Relaxed structures: Sc2GaAl2N5

One point defect at a time was put into Sc2GaAl2N5: Al-on-Sc antisite (site 1 of 2); Ga vacancy. The perfect cell has 50 atoms. Its lattice was held, and the atoms relaxed.

Sc2GaAl2N5 (Imm2), relaxed in HSE06:
{"group": "Imm2", "cell": {"a": 3.244, "b": 3.244, "c": 23.044}, "sites": [["Al", "2a", 0, 0, 0.2006], ["Al", "2a", 0, 0, 0.4028], ["Ga", "2a", 0, 0, 0.9953], ["N", "2b", 0, 0.5, 0.0439], ["N", "2b", 0, 0.5, 0.2461], ["N", "2b", 0, 0.5, 0.447], ["N", "2b", 0, 0.5, 0.6553], ["N", "2b", 0, 0.5, 0.8579], ["Sc", "2a", 0, 0, 0.5993], ["Sc", "2a", 0, 0, 0.8019]]}

Sc2GaAl2N5 (Imm2), relaxed in r2SCAN+D3(BJ)-ATM:
{"group": "Imm2", "cell": {"a": 3.239, "b": 3.239, "c": 23.03}, "sites": [["Al", "2a", 0, 0, 0.2006], ["Al", "2a", 0, 0, 0.4028], ["Ga", "2a", 0, 0, 0.9953], ["N", "2b", 0, 0.5, 0.0436], ["N", "2b", 0, 0.5, 0.2459], ["N", "2b", 0, 0.5, 0.447], ["N", "2b", 0, 0.5, 0.6554], ["N", "2b", 0, 0.5, 0.8582], ["Sc", "2a", 0, 0, 0.5992], ["Sc", "2a", 0, 0, 0.8019]]}

A neutral Al-on-Sc antisite (site 1 of 2) in Sc2GaAl2N5 (Imm2), 50-atom cell, relaxed in HSE06:
50
Lattice="6.4888 -3.2438 0 3.2444 6.4877 0 -4.8666 -1.6219 11.522" pbc="T T T"
Ga 6.473 -3.218 0.07
Ga 3.261 -0.026 0.07
Ga 6.473 -0.018 0.068
Ga 3.244 3.244 0.093
Ga 6.505 3.262 0.068
N 3.248 -1.625 1.212
N 6.486 -1.619 1.212
N 3.254 1.607 1.193
N 6.489 1.622 1.176
N 3.235 4.881 1.193
Al 4.867 -1.622 2.241
Al 1.626 1.617 2.226
Al 4.873 1.622 2.223
Al 8.105 1.622 2.223
Al 4.863 4.871 2.226
N 4.862 -3.247 3.284
N 1.622 0 3.279
N 4.872 0.003 3.284
N 1.62 3.244 3.267
N 4.869 3.244 3.267
Sc 0.001 0.01 4.579
Sc 3.244 -0.01 4.579
Sc 6.494 0.009 4.583
Sc 3.244 3.244 4.558
Sc 6.483 3.235 4.583
N -0.008 -1.624 5.855
N 3.228 -1.637 5.881
N 0.017 1.637 5.881
N 3.253 1.624 5.855
N 6.489 1.622 5.9
Al -1.605 -1.633 6.94
Al 1.592 -1.634 6.933
Al -1.622 1.622 6.924
Al 1.652 1.634 6.933
Al 4.849 1.633 6.94
N 1.507 -3.242 8.033
N -1.647 -0.001 7.961
N 1.622 0 7.95
N 4.892 0.001 7.961
N 1.737 3.242 8.033
Al 0 -3.244 9.225
Sc 3.2 -3.23 9.246
Sc -0.01 -0.046 9.227
Sc 3.254 0.046 9.227
Sc 0.044 3.23 9.246
N -0.001 -1.744 10.419
N 3.245 1.744 10.419
N -3.244 -1.622 10.503
N 3.244 -1.589 10.499
N 0 1.589 10.499

A neutral Al-on-Sc antisite (site 1 of 2) in Sc2GaAl2N5 (Imm2), 50-atom cell, relaxed in PBEsol:
50
Lattice="6.4824 -3.2413 0 3.2412 6.4825 0 -4.8618 -1.6206 11.5106" pbc="T T T"
Ga 6.465 -3.218 0.065
Ga 3.258 -0.024 0.065
Ga 6.465 -0.017 0.062
Ga 3.241 3.241 0.088
Ga 6.499 3.258 0.062
N 3.244 -1.623 1.208
N 6.479 -1.618 1.208
N 3.25 1.606 1.191
N 6.482 1.621 1.174
N 3.232 4.877 1.191
Al 4.862 -1.621 2.243
Al 1.624 1.615 2.228
Al 4.868 1.621 2.226
Al 8.097 1.62 2.226
Al 4.858 4.867 2.228
N 4.857 -3.245 3.286
N 1.621 0 3.282
N 4.867 0.004 3.286
N 1.618 3.241 3.27
N 4.864 3.242 3.27
Sc 0 0.009 4.576
Sc 3.241 -0.01 4.576
Sc 6.488 0.009 4.579
Sc 3.241 3.241 4.555
Sc 6.477 3.232 4.579
N -0.008 -1.623 5.845
N 3.249 1.623 5.845
N 3.225 -1.636 5.871
N 0.016 1.636 5.871
N 6.482 1.621 5.889
Al -1.605 -1.634 6.932
Al 1.593 -1.634 6.926
Al -1.621 1.621 6.916
Al 1.648 1.634 6.926
Al 4.846 1.634 6.932
N 1.621 0 7.947
N 1.511 -3.239 8.027
N -1.645 -0.001 7.957
N 4.886 0.001 7.957
N 1.73 3.239 8.027
Al 0 -3.241 9.215
Sc 3.201 -3.229 9.237
Sc -0.009 -0.042 9.219
Sc 3.25 0.042 9.219
Sc 0.04 3.229 9.237
N -0.001 -1.738 10.406
N 3.242 1.738 10.406
N -3.241 -1.621 10.488
N 3.241 -1.589 10.485
N 0 1.589 10.485

A neutral Al-on-Sc antisite (site 1 of 2) in Sc2GaAl2N5 (Imm2), 50-atom cell, relaxed in r2SCAN:
50
Lattice="6.4903 -3.2447 0 3.2451 6.4894 0 -4.8677 -1.6224 11.5369" pbc="T T T"
Ga 6.473 -3.219 0.069
Ga 3.262 -0.025 0.069
Ga 6.473 -0.018 0.067
Ga 3.245 3.245 0.093
Ga 6.507 3.262 0.067
N 3.249 -1.625 1.213
N 6.487 -1.62 1.213
N 3.255 1.607 1.195
N 6.49 1.622 1.178
N 3.236 4.883 1.195
Al 4.868 -1.622 2.243
Al 1.626 1.617 2.228
Al 4.874 1.622 2.225
Al 8.107 1.622 2.225
Al 4.864 4.873 2.228
N 4.863 -3.248 3.283
N 1.623 0 3.278
N 4.873 0.003 3.283
N 1.62 3.244 3.265
N 4.87 3.245 3.265
Sc 0.001 0.01 4.585
Sc 3.244 -0.01 4.585
Sc 6.496 0.01 4.588
Sc 3.245 3.245 4.564
Sc 6.485 3.235 4.588
N -0.008 -1.624 5.867
N 3.228 -1.638 5.893
N 0.017 1.638 5.893
N 3.253 1.624 5.867
N 6.49 1.622 5.913
Al -1.606 -1.634 6.95
Al 1.593 -1.635 6.943
Al -1.623 1.622 6.933
Al 1.652 1.635 6.943
Al 4.851 1.634 6.95
N 1.506 -3.243 8.043
N -1.647 -0.001 7.968
N 1.623 0 7.958
N 4.892 0.001 7.968
N 1.739 3.243 8.043
Al 0 -3.245 9.237
Sc -0.009 -0.045 9.241
Sc 3.255 0.045 9.241
Sc 3.202 -3.231 9.26
Sc 0.043 3.231 9.26
N -0.001 -1.747 10.433
N 3.246 1.747 10.433
N -3.245 -1.622 10.521
N 3.245 -1.59 10.518
N 0 1.59 10.518

A neutral Al-on-Sc antisite (site 1 of 2) in Sc2GaAl2N5 (Imm2), 50-atom cell, relaxed in r2SCAN+D3(BJ)-ATM:
50
Lattice="6.4779 -3.2387 0 3.2389 6.4773 0 -4.8584 -1.6193 11.5151" pbc="T T T"
Ga 6.46 -3.214 0.069
Ga 3.256 -0.025 0.069
Ga 6.461 -0.018 0.067
Ga 3.239 3.239 0.093
Ga 6.495 3.256 0.067
N 3.243 -1.622 1.211
N 6.474 -1.617 1.211
N 3.248 1.604 1.193
N 6.478 1.619 1.176
N 3.23 4.874 1.193
Al 4.858 -1.619 2.239
Al 1.623 1.614 2.223
Al 4.865 1.619 2.221
Al 8.091 1.619 2.221
Al 4.855 4.864 2.223
N 4.853 -3.242 3.276
N 1.619 0 3.271
N 4.864 0.004 3.276
N 1.617 3.238 3.259
N 4.861 3.239 3.259
Sc 0.001 0.01 4.576
Sc 3.238 -0.01 4.576
Sc 6.484 0.01 4.58
Sc 3.239 3.239 4.555
Sc 6.472 3.229 4.58
N -0.008 -1.621 5.856
N 3.222 -1.636 5.882
N 0.017 1.636 5.882
N 3.247 1.621 5.856
N 6.478 1.619 5.902
Al -1.603 -1.632 6.937
Al 1.59 -1.632 6.93
Al -1.619 1.619 6.92
Al 1.648 1.632 6.93
Al 4.842 1.632 6.937
N 1.619 0 7.942
N 1.503 -3.237 8.027
N -1.644 -0.001 7.952
N 4.883 0.001 7.952
N 1.736 3.237 8.027
Al 0 -3.239 9.219
Sc 3.196 -3.225 9.242
Sc -0.009 -0.045 9.224
Sc 3.248 0.045 9.224
Sc 0.043 3.225 9.242
N -0.001 -1.744 10.413
N 3.24 1.744 10.413
N -3.239 -1.619 10.501
N 3.239 -1.587 10.498
N 0 1.587 10.498

A neutral Ga vacancy in Sc2GaAl2N5 (Imm2), 50-atom cell, spin-polarized, relaxed in HSE06:
49
Lattice="6.4888 -3.2438 0 3.2444 6.4877 0 -4.8666 -1.6219 11.522" pbc="T T T"
Ga 3.223 -0.061 0.087
Ga 6.432 0.013 0.121
Ga 0.021 0.061 0.087
Ga 6.546 3.231 0.121
N 3.258 -1.651 1.237
N 6.475 -1.593 1.237
N 6.489 1.622 1.234
N 3.238 1.393 1.385
N 3.251 5.094 1.385
Al 4.867 -1.622 2.258
Al 1.572 1.637 2.264
Al 4.906 1.628 2.268
Al 8.072 1.616 2.268
Al 4.916 4.851 2.264
N 4.855 -3.241 3.293
N 1.622 0 3.287
N 4.878 -0.002 3.293
N 1.615 3.248 3.278
N 4.874 3.24 3.278
Sc -0.002 -0.005 4.572
Sc 3.246 0.005 4.572
Sc 6.491 0 4.584
Sc 3.244 3.244 4.559
Sc 6.487 3.244 4.584
N 0.003 -1.629 5.839
N 3.245 -1.62 5.845
N -0.001 1.62 5.845
N 3.241 1.629 5.839
N 6.489 1.622 5.852
Al 1.627 -1.627 6.894
Al 4.867 -1.622 6.894
Al 1.617 1.627 6.894
Al 4.86 1.619 6.891
Al 1.629 4.869 6.891
N 1.618 -3.257 7.926
N -1.616 0.003 7.917
N 1.622 0 7.905
N 4.86 -0.003 7.917
N 1.626 3.257 7.926
Sc 0 -3.244 9.231
Sc -3.237 -0.008 9.211
Sc 0.008 -0.026 9.211
Sc 3.236 0.026 9.211
Sc -0.008 3.252 9.211
N 2.973 -1.615 10.36
N 0.271 1.615 10.36
N -3.244 -1.622 10.515
N -0.05 -1.634 10.519
N 3.295 1.634 10.519

A neutral Ga vacancy in Sc2GaAl2N5 (Imm2), 50-atom cell, spin-polarized, relaxed in PBEsol:
49
Lattice="6.4824 -3.2413 0 3.2412 6.4825 0 -4.8618 -1.6206 11.5106" pbc="T T T"
Ga 0.025 0.048 0.1
Ga 3.217 -0.048 0.1
Ga 6.423 0.015 0.114
Ga 6.541 3.226 0.114
N 3.256 -1.654 1.234
N 6.468 -1.587 1.234
N 6.482 1.621 1.231
N 3.235 1.395 1.386
N 3.247 5.088 1.386
Al 4.862 -1.621 2.256
Al 1.581 1.643 2.256
Al 4.893 1.629 2.262
Al 8.072 1.612 2.262
Al 4.902 4.839 2.256
N 4.848 -3.237 3.294
N 1.621 0 3.282
N 4.876 -0.004 3.294
N 1.612 3.246 3.285
N 4.87 3.236 3.285
Sc -0.001 -0.004 4.562
Sc 3.242 0.004 4.562
Sc 6.484 0.002 4.58
Sc 3.241 3.241 4.556
Sc 6.481 3.239 4.58
N 0.004 -1.624 5.828
N 3.243 -1.616 5.832
N -0.002 1.616 5.832
N 3.238 1.624 5.828
N 6.482 1.621 5.846
Al -1.612 -1.613 6.887
Al 1.626 -1.628 6.886
Al 4.862 -1.621 6.888
Al 1.615 1.628 6.886
Al 4.854 1.613 6.887
N 1.616 -3.255 7.922
N -1.614 0.006 7.917
N 1.621 0 7.896
N 4.855 -0.006 7.917
N 1.625 3.255 7.922
Sc 0 -3.241 9.226
Sc -3.237 -0.009 9.207
Sc 0.013 -0.025 9.204
Sc 3.229 0.025 9.204
Sc -0.004 3.25 9.207
N 2.952 -1.613 10.338
N 0.29 1.613 10.338
N -3.241 -1.621 10.506
N -0.058 -1.632 10.506
N 3.299 1.632 10.506

A neutral Ga vacancy in Sc2GaAl2N5 (Imm2), 50-atom cell, spin-polarized, relaxed in r2SCAN:
49
Lattice="6.4903 -3.2447 0 3.2451 6.4894 0 -4.8677 -1.6224 11.5369" pbc="T T T"
Ga 3.223 -0.056 0.093
Ga 6.434 0.014 0.121
Ga 0.022 0.056 0.093
Ga 6.547 3.231 0.121
N 3.26 -1.652 1.24
N 6.476 -1.593 1.24
N 6.49 1.622 1.237
N 3.239 1.396 1.384
N 3.252 5.094 1.384
Al 4.868 -1.622 2.259
Al 1.577 1.64 2.261
Al 4.903 1.63 2.266
Al 8.077 1.615 2.266
Al 4.913 4.849 2.261
N 4.856 -3.243 3.29
N 1.623 0 3.282
N 4.879 -0.002 3.29
N 1.616 3.249 3.277
N 4.875 3.241 3.277
Sc -0.001 -0.005 4.575
Sc 3.247 0.005 4.575
Sc 6.492 0.001 4.588
Sc 3.245 3.245 4.565
Sc 6.488 3.244 4.588
N 0.003 -1.628 5.851
N 3.246 -1.62 5.855
N -0.001 1.62 5.855
N 3.242 1.628 5.851
N 6.49 1.622 5.864
Al -1.616 -1.618 6.902
Al 1.628 -1.628 6.903
Al 4.868 -1.622 6.904
Al 1.618 1.628 6.903
Al 4.861 1.618 6.902
N 1.619 -3.258 7.934
N -1.616 0.005 7.926
N 1.623 0 7.911
N 4.861 -0.005 7.926
N 1.626 3.258 7.934
Sc 0 -3.245 9.246
Sc -3.239 -0.008 9.228
Sc 0.01 -0.025 9.227
Sc 3.235 0.025 9.227
Sc -0.007 3.252 9.228
N 2.968 -1.615 10.378
N 0.277 1.615 10.378
N -3.245 -1.622 10.536
N -0.053 -1.634 10.538
N 3.298 1.634 10.538

A neutral Ga vacancy in Sc2GaAl2N5 (Imm2), 50-atom cell, spin-polarized, relaxed in r2SCAN+D3(BJ)-ATM:
49
Lattice="6.4779 -3.2387 0 3.2389 6.4773 0 -4.8584 -1.6193 11.5151" pbc="T T T"
Ga 3.218 -0.055 0.092
Ga 6.425 0.013 0.121
Ga 0.021 0.055 0.092
Ga 6.531 3.225 0.121
N 3.254 -1.648 1.237
N 6.463 -1.591 1.237
N 6.478 1.619 1.234
N 3.233 1.398 1.378
N 3.245 5.079 1.378
Al 4.858 -1.619 2.254
Al 1.574 1.638 2.255
Al 4.894 1.628 2.26
Al 8.062 1.611 2.26
Al 4.904 4.839 2.255
N 4.848 -3.237 3.283
N 1.619 0 3.273
N 4.869 -0.001 3.283
N 1.612 3.242 3.271
N 4.865 3.235 3.271
Sc -0.001 -0.005 4.566
Sc 3.24 0.005 4.566
Sc 6.479 0.001 4.579
Sc 3.239 3.239 4.556
Sc 6.477 3.238 4.579
N 0.003 -1.625 5.841
N 3.24 -1.616 5.844
N -0.001 1.616 5.844
N 3.235 1.625 5.841
N 6.478 1.619 5.853
Al -1.613 -1.615 6.889
Al 1.625 -1.625 6.891
Al 4.858 -1.619 6.89
Al 1.614 1.625 6.891
Al 4.852 1.615 6.889
N 1.617 -3.251 7.919
N -1.613 0.004 7.91
N 1.619 0 7.899
N 4.852 -0.004 7.91
N 1.622 3.251 7.919
Sc 0 -3.239 9.227
Sc -3.231 -0.007 9.212
Sc 0.008 -0.024 9.211
Sc 3.231 0.024 9.211
Sc -0.008 3.246 9.212
N 2.975 -1.612 10.367
N 0.264 1.612 10.367
N -3.239 -1.619 10.516
N -0.049 -1.631 10.518
N 3.288 1.631 10.518
